Relaxed structures: Hg4Zn3Te7

In Hg4Zn3Te7, one Hg atom in 12 (site 4 of 4) was replaced by Al, Cu or In. All runs used one cell of 42 atoms, in which the atoms and the lattice relaxed.

Hg4Zn3Te7 (Cm), relaxed in r2SCAN (our DFT code):
{"group": "Cm", "cell": {"a": 7.797, "b": 4.501, "c": 26.001, "beta": 95.74}, "sites": [["Hg", "2a", 0.1446, 0, 0.4337], ["Hg", "2a", 0.2169, 0.5, 0.1506], ["Hg", "2a", 0.2834, 0, 0.8498], ["Hg", "2a", 0.5, 0.5, 0], ["Te", "2a", 0.0362, 0, 0.1088], ["Te", "2a", 0.1029, 0.5, 0.8085], ["Te", "2a", 0.1809, 0, 0.5427], ["Te", "2a", 0.2532, 0.5, 0.2598], ["Te", "2a", 0.3194, 0, 0.9584], ["Te", "2a", 0.3919, 0.5, 0.6758], ["Te", "2a", 0.464, 0, 0.3921], ["Zn", "2a", 0.0689, 0.5, 0.7065], ["Zn", "2a", 0.3578, 0.5, 0.5732], ["Zn", "2a", 0.4299, 0, 0.29]]}

Hg4Zn3Te7 (Cm), relaxed in PBEsol (our DFT code):
{"group": "Cm", "cell": {"a": 7.734, "b": 4.464, "c": 25.781, "beta": 95.74}, "sites": [["Hg", "2a", 0, 0, 0.0001], ["Hg", "2a", 0.1446, 0, 0.4337], ["Hg", "2a", 0.217, 0.5, 0.1508], ["Hg", "2a", 0.2834, 0, 0.8497], ["Te", "2a", 0.0362, 0, 0.1087], ["Te", "2a", 0.1029, 0.5, 0.8086], ["Te", "2a", 0.1809, 0, 0.5427], ["Te", "2a", 0.2532, 0.5, 0.2599], ["Te", "2a", 0.3193, 0, 0.9584], ["Te", "2a", 0.3919, 0.5, 0.6759], ["Te", "2a", 0.464, 0, 0.3922], ["Zn", "2a", 0.0688, 0.5, 0.7062], ["Zn", "2a", 0.3577, 0.5, 0.573], ["Zn", "2a", 0.43, 0, 0.29]]}

Hg4Zn3Te7 (Cm), relaxed in vdW-DF3-opt1 (Quantum ESPRESSO):
{"group": "Cm", "cell": {"a": 7.771, "b": 4.484, "c": 25.983, "beta": 95.72}, "sites": [["Hg", "2a", 0.0001, 0, 0.0003], ["Hg", "2a", 0.1448, 0, 0.4342], ["Hg", "2a", 0.2173, 0.5, 0.1515], ["Hg", "2a", 0.2834, 0, 0.8494], ["Te", "2a", 0.0362, 0, 0.1088], ["Te", "2a", 0.1026, 0.5, 0.8076], ["Te", "2a", 0.181, 0, 0.5431], ["Te", "2a", 0.2534, 0.5, 0.2605], ["Te", "2a", 0.3191, 0, 0.9579], ["Te", "2a", 0.3918, 0.5, 0.6756], ["Te", "2a", 0.4639, 0, 0.3921], ["Zn", "2a", 0.0686, 0.5, 0.7056], ["Zn", "2a", 0.3577, 0.5, 0.5731], ["Zn", "2a", 0.43, 0, 0.2903]]}

Hg4Zn3Te7 (Cm), relaxed in r2SCAN+D3(BJ) (our DFT code):
{"group": "Cm", "cell": {"a": 7.745, "b": 4.471, "c": 25.858, "beta": 95.73}, "sites": [["Hg", "2a", 0, 0, 0.9998], ["Hg", "2a", 0.2166, 0.5, 0.1502], ["Hg", "2a", 0.283, 0, 0.8491], ["Hg", "2a", 0.3553, 0.5, 0.5661], ["Te", "2a", 0.036, 0.5, 0.6079], ["Te", "2a", 0.1081, 0, 0.3243], ["Te", "2a", 0.1807, 0.5, 0.0417], ["Te", "2a", 0.2467, 0, 0.74], ["Te", "2a", 0.3191, 0.5, 0.4572], ["Te", "2a", 0.3972, 0, 0.1918], ["Te", "2a", 0.4638, 0.5, 0.8912], ["Zn", "2a", 0.0701, 0.5, 0.7101], ["Zn", "2a", 0.1423, 0, 0.4269], ["Zn", "2a", 0.4312, 0, 0.2938]]}

Hg4Zn3Te7 (started in Cm), relaxed in HSE06 (our DFT code):
{"group": "R3m", "cell": {"a": 4.515, "c": 77.551}, "sites": [["Hg", "3a", 0, 0, 0.1443], ["Hg", "3a", 0, 0, 0.2835], ["Hg", "3a", 0, 0, 0.7165], ["Hg", "3a", 0, 0, 0.9999], ["Te", "3a", 0, 0, 0.0363], ["Te", "3a", 0, 0, 0.1807], ["Te", "3a", 0, 0, 0.3198], ["Te", "3a", 0, 0, 0.4641], ["Te", "3a", 0, 0, 0.6034], ["Te", "3a", 0, 0, 0.7529], ["Te", "3a", 0, 0, 0.8921], ["Zn", "3a", 0, 0, 0.4298], ["Zn", "3a", 0, 0, 0.5691], ["Zn", "3a", 0, 0, 0.8577]]}

Al substituting for Hg (site 4 of 4) in Hg4Zn3Te7 (Cm), 1 in 12, relaxed in r2SCAN (our DFT code):
42
Lattice="-6.7171 -3.8781 0.0213 6.7415 -3.9204 -0.0106 2.1781 1.2575 25.8793" pbc="T T T"
Hg 2.246 -3.96 0.017
Hg -2.282 -3.874 0.027
Te 0.016 -2.602 1.062
Te 4.495 -2.606 1.051
Te -4.502 -2.599 1.351
Hg -0.067 -2.666 3.843
Hg 4.4 -2.646 3.832
Al -4.523 -2.611 3.996
Te 0.083 -5.308 4.927
Te -2.385 -1.377 4.934
Te 2.186 -1.195 4.917
Zn 0.017 -5.246 7.611
Zn -2.319 -1.339 7.618
Zn 2.207 -1.283 7.6
Te -2.236 -3.926 8.378
Te 2.224 -3.894 8.368
Te -0.058 -0.033 8.373
Zn 2.229 -3.909 11.041
Zn -0.035 -0.02 11.044
Zn -2.247 -3.914 11.051
Te -4.495 -2.595 11.809
Te -0.011 -2.61 11.832
Te 4.475 -2.625 11.821
Hg -4.504 -2.6 14.643
Hg -0.025 -2.618 14.668
Hg 4.462 -2.634 14.658
Te 0.006 -5.213 15.73
Te -2.26 -1.305 15.744
Te 2.23 -1.308 15.72
Zn 0.008 -5.207 18.374
Zn -2.252 -1.3 18.391
Zn 2.236 -1.31 18.363
Te -2.232 -3.9 19.171
Te 2.248 -3.903 19.16
Te -0.001 -0.001 19.161
Hg -2.257 -3.945 21.994
Hg 2.196 -3.903 21.984
Hg -0.015 -0.009 21.983
Te 4.476 -2.654 23.096
Te -4.469 -2.58 23.092
Te -0.036 -2.595 23.106
Hg 2.151 1.242 25.858

Al substituting for Hg (site 4 of 4) in Hg4Zn3Te7 (Cm), 1 in 12, relaxed in PBEsol (our DFT code):
42
Lattice="-6.6638 -3.8474 0.0207 6.6906 -3.8937 -0.0103 2.1618 1.2481 25.5993" pbc="T T T"
Hg 2.237 -3.913 0.013
Hg -2.243 -3.848 0.023
Te 0.023 -2.577 1.049
Te 4.471 -2.585 1.039
Te -4.446 -2.567 1.291
Hg -0.045 -2.628 3.811
Hg 4.392 -2.618 3.8
Al -4.476 -2.584 3.935
Te 0.086 -5.246 4.872
Te -2.34 -1.351 4.877
Te 2.19 -1.196 4.861
Zn 0.021 -5.201 7.542
Zn -2.291 -1.323 7.546
Zn 2.197 -1.275 7.531
Te -2.212 -3.892 8.281
Te 2.214 -3.863 8.27
Te -0.05 -0.029 8.273
Zn -2.228 -3.883 10.937
Zn 2.214 -3.882 10.926
Zn -0.033 -0.019 10.928
Te -4.458 -2.574 11.681
Te -0.009 -2.59 11.702
Te 4.443 -2.607 11.692
Hg -4.479 -2.586 14.488
Hg -0.035 -2.604 14.509
Hg 4.419 -2.622 14.499
Te 2.204 -1.306 15.548
Te -0.002 -5.18 15.558
Te -2.252 -1.3 15.572
Zn -0.005 -5.177 18.183
Zn -2.249 -1.299 18.199
Zn 2.205 -1.31 18.172
Te -2.227 -3.878 18.964
Te 2.219 -3.883 18.953
Te -0.014 -0.008 18.952
Hg 2.169 -3.888 21.749
Hg -0.026 -0.015 21.748
Hg -2.256 -3.919 21.759
Te -4.447 -2.567 22.846
Te -0.045 -2.583 22.848
Te 4.431 -2.641 22.838
Hg 2.157 1.245 25.595

Al substituting for Hg (site 4 of 4) in Hg4Zn3Te7 (Cm), 1 in 12, relaxed in vdW-DF3-opt1 (Quantum ESPRESSO):
42
Lattice="-6.6907 -3.8629 0.0249 6.7205 -3.9145 -0.0124 2.1589 1.2464 25.7806" pbc="T T T"
Hg 2.243 -3.957 0.019
Hg -2.276 -3.856 0.032
Te 0.022 -2.593 1.064
Te 4.485 -2.599 1.052
Te -4.482 -2.588 1.347
Hg -0.066 -2.658 3.842
Hg 4.386 -2.643 3.83
Al -4.507 -2.602 3.995
Te 0.076 -5.288 4.928
Te -2.366 -1.366 4.936
Te 2.179 -1.205 4.916
Zn 0.015 -5.232 7.61
Zn -2.311 -1.334 7.618
Zn 2.197 -1.286 7.598
Te -2.226 -3.915 8.343
Te 2.217 -3.885 8.331
Te -0.059 -0.034 8.335
Zn -2.238 -3.904 11.011
Zn 2.22 -3.901 10.999
Zn -0.038 -0.022 11.002
Te -4.478 -2.585 11.749
Te -0.011 -2.603 11.775
Te 4.46 -2.622 11.763
Hg -4.497 -2.597 14.572
Hg -0.037 -2.617 14.601
Hg 4.436 -2.638 14.589
Te 0.002 -5.205 15.673
Te -2.262 -1.306 15.691
Te 2.214 -1.31 15.66
Zn 0.002 -5.199 18.307
Zn -2.255 -1.302 18.33
Zn 2.219 -1.313 18.295
Te -2.229 -3.894 19.085
Te 2.234 -3.897 19.073
Te -0.009 -0.005 19.071
Hg -2.26 -3.949 21.897
Hg 2.171 -3.897 21.885
Hg -0.021 -0.012 21.883
Te 4.452 -2.662 23.007
Te -4.456 -2.573 23.004
Te -0.05 -2.59 23.019
Hg 2.143 1.237 25.761

Al substituting for Hg (site 4 of 4) in Hg4Zn3Te7 (Cm), 1 in 12, relaxed in r2SCAN+D3(BJ) (our DFT code):
42
Lattice="-6.671 -3.8515 0.0216 6.6968 -3.8962 -0.0108 2.1617 1.2481 25.7351" pbc="T T T"
Hg 2.238 -3.938 0.015
Hg -2.266 -3.841 0.026
Te 4.471 -2.586 1.048
Te 0.022 -2.583 1.059
Te -4.467 -2.579 1.349
Hg -0.059 -2.642 3.824
Hg 4.38 -2.626 3.813
Al -4.487 -2.591 3.981
Te 0.086 -5.267 4.908
Te -2.36 -1.363 4.915
Te 2.178 -1.189 4.897
Zn 0.02 -5.208 7.577
Zn -2.297 -1.326 7.584
Zn 2.196 -1.275 7.566
Te -2.216 -3.898 8.332
Te 2.213 -3.866 8.322
Te -0.053 -0.031 8.327
Zn -2.229 -3.887 10.991
Zn 2.216 -3.883 10.98
Zn -0.033 -0.019 10.984
Te -4.462 -2.576 11.738
Te -0.009 -2.592 11.763
Te 4.448 -2.608 11.753
Hg -4.482 -2.588 14.551
Hg -0.035 -2.605 14.58
Hg 4.423 -2.624 14.569
Te 0 -5.185 15.642
Te 2.207 -1.304 15.631
Te -2.254 -1.301 15.659
Zn 0.002 -5.177 18.271
Zn -2.245 -1.296 18.291
Zn 2.214 -1.306 18.26
Te 2.226 -3.881 19.049
Te -0.008 -0.004 19.049
Te -2.222 -3.879 19.06
Hg -2.249 -3.928 21.865
Hg 2.171 -3.88 21.854
Hg -0.019 -0.011 21.854
Te -4.442 -2.565 22.963
Te -0.044 -2.58 22.978
Te 4.44 -2.644 22.967
Hg 2.145 1.239 25.713

Al substituting for Hg (site 4 of 4) in Hg4Zn3Te7 (Cm), 1 in 12, relaxed in HSE06 (our DFT code):
42
Lattice="-6.7632 -3.9047 0.0043 6.7677 -3.9126 -0.0022 2.2419 1.2944 25.8605" pbc="T T T"
Hg -6.761 -3.904 0.013
Hg -2.277 -3.902 0.02
Hg 2.25 -3.933 0.018
Te -0.002 -2.608 1.04
Te 4.508 -2.61 1.038
Te -4.518 -2.609 1.297
Hg -0.019 -2.621 3.831
Hg 4.488 -2.618 3.829
Al -4.525 -2.612 3.948
Te 0.107 -5.292 4.874
Te -2.386 -1.378 4.874
Te 2.239 -1.174 4.872
Zn 0.03 -5.244 7.575
Zn -2.309 -1.333 7.575
Zn 2.242 -1.265 7.572
Te -2.239 -3.93 8.35
Te 2.245 -3.887 8.348
Te -0.038 -0.022 8.349
Zn -2.252 -3.918 11.038
Zn 2.249 -3.904 11.035
Zn -0.018 -0.01 11.037
Te -4.515 -2.607 11.808
Te -0.006 -2.61 11.835
Te 4.505 -2.613 11.832
Hg -4.505 -2.601 14.647
Hg 0 -2.604 14.675
Hg 4.513 -2.61 14.673
Te 0.011 -5.213 15.702
Te -2.256 -1.302 15.712
Te 2.259 -1.297 15.7
Zn 0.01 -5.21 18.368
Zn -2.252 -1.3 18.383
Zn 2.26 -1.299 18.366
Te -2.246 -3.91 19.167
Te 2.258 -3.903 19.165
Te 0.008 0.005 19.167
Hg -2.252 -3.935 21.998
Hg 2.234 -3.895 21.996
Hg 0.02 0.012 21.998
Te -4.482 -2.588 23.071
Te -0.022 -2.591 23.075
Te 4.513 -2.636 23.073

Cu substituting for Hg (site 4 of 4) in Hg4Zn3Te7 (Cm), 1 in 12, relaxed in r2SCAN (our DFT code):
42
Lattice="-6.699 -3.8676 0.0062 6.7014 -3.8719 -0.0031 2.2152 1.2789 25.7624" pbc="T T T"
Hg 2.238 -3.95 0.108
Hg -6.635 -3.831 0.112
Hg -2.299 -3.827 0.112
Te 0.006 -2.578 1.118
Te 4.472 -2.577 1.115
Te -4.464 -2.577 1.345
Cu -4.472 -2.582 3.928
Hg -0.006 -2.585 3.99
Hg 4.46 -2.585 3.986
Te 0.167 -5.26 4.828
Te -2.405 -1.389 4.827
Te 2.23 -1.098 4.825
Zn 0.004 -5.175 7.454
Zn -2.26 -1.305 7.456
Zn 2.222 -1.281 7.451
Te -2.23 -3.884 8.282
Te 2.223 -3.861 8.279
Te -0.025 -0.014 8.278
Zn -2.235 -3.88 10.926
Zn 2.224 -3.868 10.923
Zn -0.018 -0.011 10.923
Te -4.476 -2.584 11.724
Te -0.009 -2.585 11.744
Te 4.458 -2.587 11.741
Hg -4.477 -2.585 14.53
Hg 4.456 -2.589 14.55
Hg -0.012 -2.585 14.553
Te -0.004 -5.168 15.657
Te -2.247 -1.297 15.661
Te 2.224 -1.291 15.654
Zn -0.007 -5.166 18.296
Zn -2.244 -1.296 18.303
Zn 2.224 -1.295 18.293
Te -2.24 -3.877 19.099
Te 2.224 -3.873 19.096
Te -0.008 -0.005 19.096
Hg -2.243 -3.879 21.922
Hg 2.221 -3.875 21.919
Hg -0.01 -0.006 21.919
Te -4.468 -2.58 23.038
Te -0.014 -2.581 23.038
Te 4.459 -2.594 23.035

Cu substituting for Hg (site 4 of 4) in Hg4Zn3Te7 (Cm), 1 in 12, relaxed in PBEsol (our DFT code):
42
Lattice="-6.6452 -3.8366 0.0064 6.6447 -3.8358 -0.0032 2.1967 1.2683 25.516" pbc="T T T"
Hg 2.216 -3.909 0.111
Hg -6.585 -3.802 0.115
Hg -2.278 -3.799 0.114
Te 0.002 -2.557 1.111
Te 4.432 -2.555 1.107
Te -4.43 -2.557 1.331
Cu -4.434 -2.56 3.88
Hg 4.426 -2.559 3.949
Hg -0.003 -2.559 3.952
Te 0.169 -5.215 4.773
Te -2.389 -1.379 4.771
Te 2.212 -1.082 4.769
Zn 0.003 -5.127 7.382
Zn -2.237 -1.292 7.382
Zn 2.206 -1.269 7.378
Te -2.211 -3.849 8.196
Te 2.206 -3.826 8.193
Te -0.022 -0.012 8.193
Zn -2.217 -3.846 10.823
Zn 2.206 -3.833 10.82
Zn -0.016 -0.009 10.819
Te -4.439 -2.563 11.61
Te -0.009 -2.562 11.63
Te 4.421 -2.562 11.627
Hg -4.44 -2.564 14.393
Hg -0.012 -2.563 14.415
Hg 4.419 -2.565 14.412
Te -0.007 -5.123 15.505
Te -2.23 -1.288 15.51
Te 2.204 -1.28 15.502
Zn -0.011 -5.123 18.127
Zn -2.229 -1.287 18.134
Zn 2.202 -1.284 18.123
Te -2.227 -3.847 18.919
Te 2.2 -3.841 18.916
Te -0.011 -0.007 18.916
Hg -2.229 -3.851 21.719
Hg 2.196 -3.841 21.715
Hg -0.01 -0.006 21.715
Te -4.436 -2.561 22.822
Te -0.021 -2.561 22.821
Te 4.417 -2.574 22.818

Cu substituting for Hg (site 4 of 4) in Hg4Zn3Te7 (Cm), 1 in 12, relaxed in vdW-DF3-opt1 (Quantum ESPRESSO):
42
Lattice="-6.676 -3.8544 0.0057 6.6764 -3.8552 -0.0029 2.2091 1.2754 25.7168" pbc="T T T"
Hg 2.227 -3.934 0.112
Hg -6.612 -3.817 0.112
Hg -2.293 -3.814 0.115
Te 0.003 -2.569 1.133
Te 4.453 -2.568 1.13
Te -4.451 -2.57 1.363
Cu -4.456 -2.572 3.927
Hg -0.005 -2.573 3.994
Hg 4.446 -2.573 3.991
Te 0.171 -5.242 4.832
Te -2.403 -1.388 4.831
Te 2.222 -1.086 4.829
Zn 2.216 -1.278 7.448
Zn 0.001 -5.152 7.45
Zn -2.247 -1.297 7.452
Te -2.222 -3.867 8.266
Te 2.216 -3.846 8.263
Te -0.022 -0.013 8.262
Zn -2.226 -3.865 10.902
Zn 2.216 -3.85 10.9
Zn -0.018 -0.01 10.899
Te -4.459 -2.575 11.685
Te -0.009 -2.575 11.711
Te 4.442 -2.575 11.708
Hg -4.459 -2.574 14.486
Hg -0.011 -2.574 14.516
Hg 4.442 -2.577 14.513
Te -0.003 -5.148 15.629
Te -2.24 -1.293 15.635
Te 2.217 -1.284 15.626
Zn -0.007 -5.146 18.261
Zn -2.237 -1.291 18.269
Zn 2.216 -1.288 18.258
Te 2.214 -3.857 19.05
Te -2.233 -3.863 19.053
Te -0.008 -0.005 19.05
Hg -2.234 -3.866 21.871
Hg 2.211 -3.857 21.868
Hg -0.007 -0.004 21.868
Te -4.452 -2.571 23.002
Te -0.016 -2.571 23.003
Te 4.442 -2.584 23

Cu substituting for Hg (site 4 of 4) in Hg4Zn3Te7 (Cm), 1 in 12, relaxed in r2SCAN+D3(BJ) (our DFT code):
42
Lattice="-6.656 -3.8429 0.0058 6.657 -3.8445 -0.0029 2.2021 1.2714 25.6183" pbc="T T T"
Hg 2.221 -3.924 0.105
Hg -6.591 -3.805 0.108
Hg -2.287 -3.802 0.108
Te 0.004 -2.561 1.117
Te 4.441 -2.561 1.114
Te -4.436 -2.561 1.345
Cu -4.442 -2.564 3.907
Hg -0.005 -2.566 3.967
Hg 4.432 -2.566 3.965
Te 0.165 -5.224 4.804
Te -2.39 -1.38 4.803
Te 2.216 -1.089 4.801
Zn 0.003 -5.138 7.416
Zn -2.242 -1.295 7.418
Zn 2.209 -1.273 7.414
Te -2.215 -3.857 8.235
Te 2.21 -3.834 8.232
Te -0.023 -0.013 8.231
Zn -2.22 -3.853 10.865
Zn 2.21 -3.84 10.862
Zn -0.017 -0.01 10.862
Te -4.446 -2.567 11.652
Te -0.008 -2.567 11.675
Te 4.429 -2.568 11.672
Hg -4.446 -2.567 14.44
Hg -0.011 -2.567 14.466
Hg 4.428 -2.57 14.463
Te -0.004 -5.133 15.571
Te -2.233 -1.289 15.576
Te 2.21 -1.281 15.568
Zn -0.008 -5.132 18.196
Zn -2.23 -1.288 18.203
Zn 2.209 -1.285 18.193
Te -2.227 -3.852 18.989
Te 2.208 -3.847 18.986
Te -0.008 -0.005 18.987
Hg -2.229 -3.853 21.793
Hg 2.206 -3.848 21.791
Hg -0.01 -0.006 21.791
Te -4.441 -2.564 22.912
Te -0.015 -2.565 22.912
Te 4.428 -2.576 22.909

Cu substituting for Hg (site 4 of 4) in Hg4Zn3Te7 (Cm), 1 in 12, relaxed in HSE06 (our DFT code):
42
Lattice="-6.7211 -3.8804 0.0002 6.7207 -3.8797 -0.0001 2.2399 1.2932 25.7693" pbc="T T T"
Hg 2.241 -3.944 0.081
Hg -6.664 -3.848 0.079
Hg -2.296 -3.847 0.081
Te 0.001 -2.586 1.105
Te 4.481 -2.586 1.104
Te -4.481 -2.587 1.28
Cu -4.482 -2.588 3.871
Hg -0.001 -2.587 3.965
Hg 4.479 -2.587 3.965
Te 0.155 -5.265 4.804
Te -2.399 -1.385 4.804
Te 2.239 -1.113 4.804
Zn 0.011 -5.182 7.451
Zn -2.256 -1.302 7.451
Zn 2.238 -1.279 7.45
Te -2.23 -3.889 8.284
Te 2.238 -3.867 8.283
Te -0.014 -0.008 8.283
Zn -2.236 -3.885 10.944
Zn 2.238 -3.874 10.944
Zn -0.008 -0.005 10.944
Te -4.483 -2.588 11.754
Te -0.002 -2.588 11.771
Te 4.478 -2.588 11.771
Hg -4.48 -2.586 14.563
Hg 0 -2.586 14.581
Hg 4.481 -2.587 14.581
Te 0.003 -5.175 15.655
Te -2.243 -1.295 15.657
Te 2.24 -1.29 15.655
Zn 0.002 -5.173 18.312
Zn -2.241 -1.294 18.315
Zn 2.241 -1.291 18.311
Te -2.239 -3.882 19.122
Te 2.24 -3.878 19.122
Te 0.001 0.001 19.122
Hg -2.238 -3.877 21.942
Hg 2.244 -3.879 21.942
Hg 0 0 21.942
Te -4.477 -2.585 23.027
Te -0.001 -2.584 23.028
Te 4.482 -2.588 23.028

In substituting for Hg (site 4 of 4) in Hg4Zn3Te7 (Cm), 1 in 12, relaxed in r2SCAN (our DFT code):
42
Lattice="-6.7366 -3.8894 0.0237 6.7619 -3.9331 -0.0118 2.1777 1.2573 25.9754" pbc="T T T"
Te 4.517 -2.616 1.045
Te 0.018 -2.602 1.056
Te -4.478 -2.586 1.15
Hg -0.073 -2.661 3.83
Hg 4.421 -2.666 3.819
In -4.555 -2.63 3.985
Te -0.054 -5.239 5.023
Te 2.198 -1.361 5.012
Te -2.276 -1.314 5.025
Zn -0.025 -5.249 7.701
Zn -2.306 -1.331 7.705
Zn 2.204 -1.33 7.69
Te -2.274 -3.931 8.464
Te 2.221 -3.937 8.452
Te -0.045 -0.026 8.452
Zn -2.271 -3.925 11.141
Zn 2.227 -3.937 11.129
Zn -0.036 -0.021 11.129
Te -4.518 -2.608 11.898
Te -0.019 -2.623 11.891
Te 4.481 -2.638 11.879
Hg -4.528 -2.614 14.734
Hg -0.03 -2.628 14.727
Hg 4.471 -2.646 14.715
Te -0.006 -5.228 15.792
Te -2.269 -1.31 15.797
Te 2.232 -1.324 15.78
Zn 0.001 -5.224 18.434
Zn -2.261 -1.305 18.441
Zn 2.238 -1.32 18.422
Te -2.245 -3.911 19.224
Te 2.252 -3.922 19.212
Te -0.006 -0.003 19.212
Hg -2.275 -3.948 22.046
Hg 2.205 -3.929 22.035
Hg -0.015 -0.009 22.036
Te 4.488 -2.653 23.127
Te -0.028 -2.61 23.139
Te -4.494 -2.595 23.153
Hg -0.068 -2.655 25.933
Hg 4.428 -2.664 25.921
Hg 2.163 1.249 25.924

In substituting for Hg (site 4 of 4) in Hg4Zn3Te7 (Cm), 1 in 12, relaxed in PBEsol (our DFT code):
42
Lattice="-6.6866 -3.8605 0.0195 6.7096 -3.9003 -0.0097 2.1729 1.2545 25.6894" pbc="T T T"
Te 0.019 -2.581 1.042
Te 4.484 -2.593 1.032
Te -4.442 -2.565 1.098
Hg -0.041 -2.612 3.8
Hg 4.427 -2.629 3.79
In -4.503 -2.6 3.923
Te -0.04 -5.173 4.967
Te -2.234 -1.29 4.966
Te 2.21 -1.348 4.957
Zn -0.013 -5.199 7.628
Zn -2.274 -1.313 7.63
Zn 2.201 -1.312 7.618
Te -0.031 -0.018 8.35
Te -2.245 -3.892 8.362
Te 2.216 -3.899 8.352
Zn -2.247 -3.89 11.019
Zn 2.217 -3.902 11.009
Zn -0.028 -0.016 11.008
Te 4.453 -2.612 11.745
Te -4.478 -2.585 11.76
Te -0.012 -2.598 11.754
Hg -4.496 -2.596 14.566
Hg -0.031 -2.607 14.561
Hg 4.437 -2.624 14.551
Te -0.01 -5.187 15.612
Te -2.255 -1.302 15.616
Te 2.212 -1.315 15.602
Zn -0.009 -5.188 18.235
Zn -2.253 -1.301 18.241
Zn 2.212 -1.314 18.225
Te -2.238 -3.885 19.008
Te 2.226 -3.896 18.999
Te -0.015 -0.008 19
Hg -2.264 -3.916 21.806
Hg 2.186 -3.903 21.796
Hg -0.024 -0.014 21.798
Te -4.47 -2.581 22.892
Te -0.032 -2.595 22.878
Te 4.446 -2.631 22.868
Hg 4.412 -2.627 25.641
Hg 2.161 1.248 25.646
Hg -0.046 -2.626 25.651

In substituting for Hg (site 4 of 4) in Hg4Zn3Te7 (Cm), 1 in 12, relaxed in vdW-DF3-opt1 (Quantum ESPRESSO):
42
Lattice="-6.7131 -3.8758 0.0242 6.7383 -3.9195 -0.0121 2.1682 1.2518 25.8829" pbc="T T T"
Te 4.502 -2.606 1.047
Te 0.019 -2.594 1.059
Te -4.46 -2.575 1.152
Hg 4.415 -2.655 3.82
Hg -0.067 -2.644 3.832
In -4.54 -2.621 3.984
Te -0.055 -5.214 5.031
Te 2.195 -1.36 5.019
Te -2.265 -1.308 5.032
Zn -0.023 -5.231 7.705
Zn -2.298 -1.327 7.708
Zn 2.197 -1.324 7.692
Te -2.264 -3.917 8.432
Te 2.214 -3.922 8.42
Te -0.045 -0.026 8.419
Zn -2.262 -3.911 11.102
Zn 2.22 -3.923 11.09
Zn -0.035 -0.02 11.089
Te -4.501 -2.599 11.838
Te -0.017 -2.613 11.832
Te 4.467 -2.628 11.82
Hg 4.453 -2.639 14.643
Hg -4.516 -2.607 14.661
Hg -0.034 -2.619 14.655
Te -0.009 -5.211 15.733
Te -2.265 -1.308 15.74
Te 2.221 -1.321 15.721
Zn -0.003 -5.209 18.365
Zn -2.257 -1.303 18.375
Zn 2.226 -1.318 18.353
Te -2.241 -3.9 19.138
Te 2.24 -3.91 19.126
Te -0.009 -0.005 19.128
Hg 2.189 -3.917 21.94
Hg -0.015 -0.009 21.943
Hg -2.273 -3.941 21.952
Te 4.466 -2.65 23.041
Te -4.48 -2.587 23.072
Te -0.037 -2.602 23.053
Hg 4.414 -2.658 25.831
Hg -0.07 -2.644 25.843
Hg 2.162 1.248 25.839

In substituting for Hg (site 4 of 4) in Hg4Zn3Te7 (Cm), 1 in 12, relaxed in r2SCAN+D3(BJ) (our DFT code):
42
Lattice="-6.6907 -3.8629 0.0246 6.7168 -3.908 -0.0123 2.1599 1.247 25.8289" pbc="T T T"
Te 4.489 -2.599 1.04
Te 0.02 -2.584 1.052
Te -4.445 -2.566 1.152
Hg -0.068 -2.64 3.811
Hg 4.397 -2.647 3.799
In -4.522 -2.611 3.971
Te -0.052 -5.2 5.006
Te 2.187 -1.353 4.994
Te -2.256 -1.302 5.008
Zn -0.022 -5.212 7.671
Zn -2.286 -1.32 7.675
Zn 2.192 -1.321 7.659
Te -2.255 -3.903 8.419
Te 2.209 -3.91 8.406
Te -0.042 -0.024 8.406
Zn -2.254 -3.898 11.081
Zn 2.214 -3.911 11.069
Zn -0.034 -0.02 11.068
Te -4.485 -2.59 11.827
Te -0.017 -2.605 11.819
Te 4.453 -2.62 11.807
Hg -4.504 -2.6 14.642
Hg -0.037 -2.614 14.634
Hg 4.435 -2.633 14.622
Te -0.011 -5.197 15.702
Te -2.26 -1.305 15.708
Te 2.211 -1.319 15.69
Zn -0.004 -5.193 18.329
Zn -2.252 -1.3 18.338
Zn 2.217 -1.315 18.317
Te -2.235 -3.888 19.11
Te 2.232 -3.899 19.098
Te -0.011 -0.006 19.098
Hg -2.267 -3.928 21.914
Hg 2.181 -3.907 21.902
Hg -0.02 -0.011 21.903
Te -4.468 -2.579 23.023
Te -0.036 -2.595 23.007
Te 4.451 -2.641 22.995
Hg 4.397 -2.651 25.773
Hg -0.071 -2.637 25.785
Hg 2.151 1.242 25.776

In substituting for Hg (site 4 of 4) in Hg4Zn3Te7 (Cm), 1 in 12, relaxed in HSE06 (our DFT code):
42
Lattice="-6.7482 -3.8961 0.0241 6.7791 -3.9497 -0.012 2.1804 1.2588 26.0128" pbc="T T T"
Te 0.025 -2.606 1.041
Te 4.534 -2.625 1.029
Te -4.479 -2.586 1.118
Hg -0.075 -2.66 3.821
Hg 4.438 -2.685 3.809
In -4.576 -2.642 3.952
Te -0.045 -5.248 4.999
Te 2.211 -1.364 4.987
Te -2.297 -1.326 5.001
Zn -0.032 -5.27 7.689
Zn -2.325 -1.342 7.695
Zn 2.199 -1.342 7.677
Te 2.217 -3.957 8.462
Te -2.287 -3.947 8.474
Te -0.059 -0.034 8.456
Zn 2.224 -3.957 11.149
Zn -0.046 -0.027 11.145
Zn -2.284 -3.941 11.161
Te 4.482 -2.655 11.922
Te -4.537 -2.619 11.943
Te -0.028 -2.636 11.934
Hg 4.485 -2.655 14.76
Hg -4.534 -2.618 14.782
Hg -0.025 -2.634 14.773
Te -0.001 -5.242 15.81
Te -2.272 -1.312 15.813
Te 2.239 -1.329 15.798
Zn 0.007 -5.238 18.476
Zn -2.263 -1.306 18.48
Zn 2.246 -1.324 18.464
Te -2.246 -3.919 19.271
Te 2.263 -3.935 19.259
Te -0.004 -0.003 19.259
Hg -2.262 -3.938 22.104
Hg 2.237 -3.94 22.092
Hg -0.01 -0.006 22.093
Te -4.495 -2.595 23.185
Te -0.005 -2.614 23.164
Te 4.513 -2.648 23.152
Hg -0.06 -2.666 25.972
Hg 4.441 -2.668 25.96
Hg 2.164 1.25 25.967
